Crystal record: TaRh (Pnma)

This crystal was derived from NbRh (Pmma) by replacing Nb by Ta, then relaxing it anew from a structure of space group Pnma.

Our DFT code relaxed the cell in r2SCAN, with our DFT code's soft PAW datasets, plane waves to 500 eV, Gaussian smearing of 0.1 eV. A copy was also relaxed with the hybrid HSE06 (our DFT code) and PBEsol (our DFT code).

Computing times, on virtual CPUs of a shared AMD EPYC server
Method | k-points | One run
r2SCAN (our DFT code) | 3×7×6 | 1.7 min on 1 CPU
r2SCAN (VASP) | 3×7×6 | not given
PBEsol (our DFT code) | 3×7×6 | 66 s on 1 CPU
r2SCAN-L (VASP) | 3×7×6 | not given
SCAN (VASP) | 3×7×6 | not given
HSE06 (our DFT code) | 3×7×6 | 85 s on 8 CPUs
One run is the wall time to compute the 16-atom cell from scratch, at fixed geometry with those k-points, plus any analysis of its bands, orbitals and charges, which differs between methods.

A machine-learned potential finds that this structure, once disturbed, distorts and gains at least 9 meV per atom. HSE06 tends to make a metal's bands too wide and its moments too large, so a GGA is often nearer to measurement. The density of states is a broadened average over interpolated bands, and can be 20% or more from the value at the Fermi level itself.

The crystal is orthorhombic (Pnma). Its primitive cell in fractional coordinates:
a, b, c = 10.636, 4.376, 5.426 Å; α, β, γ = 90°, 90°, 90°
Ta 0.053 0.25 0.1166
Ta 0.947 0.75 0.8834
Ta 0.447 0.75 0.6166
Ta 0.553 0.25 0.3834
Ta 0.3213 0.25 0.8611
Ta 0.6787 0.75 0.1389
Ta 0.1787 0.75 0.3611
Ta 0.8213 0.25 0.6389
Rh 0.0739 0.25 0.6184
Rh 0.9261 0.75 0.3816
Rh 0.4261 0.75 0.1184
Rh 0.5739 0.25 0.8816
Rh 0.3095 0.25 0.3699
Rh 0.6905 0.75 0.6301
Rh 0.1905 0.75 0.8699
Rh 0.8095 0.25 0.1301

Property | r2SCAN | HSE06 | PBEsol
Formation energy (eV/atom) | −0.451 | −0.571 | −0.427
Volume per atom (Å³) | 15.78 | 15.68 | 15.55
Density of states within 0.4 eV of E_F (states/eV per atom) | 0.73 | 0.60 | 0.76
Highest phonon at Γ (cm⁻¹) | n/a | n/a | 233

It has no band gap in r2SCAN, and the states at the Fermi level are mainly Ta d and Rh d. It has none in HSE06 either.

At 0 K, PBEsol finds it unstable, with imaginary vibration at the zone centre (down to 47i cm⁻¹). In r2SCAN another structure, of space group P21/m, lies 48 meV/atom lower.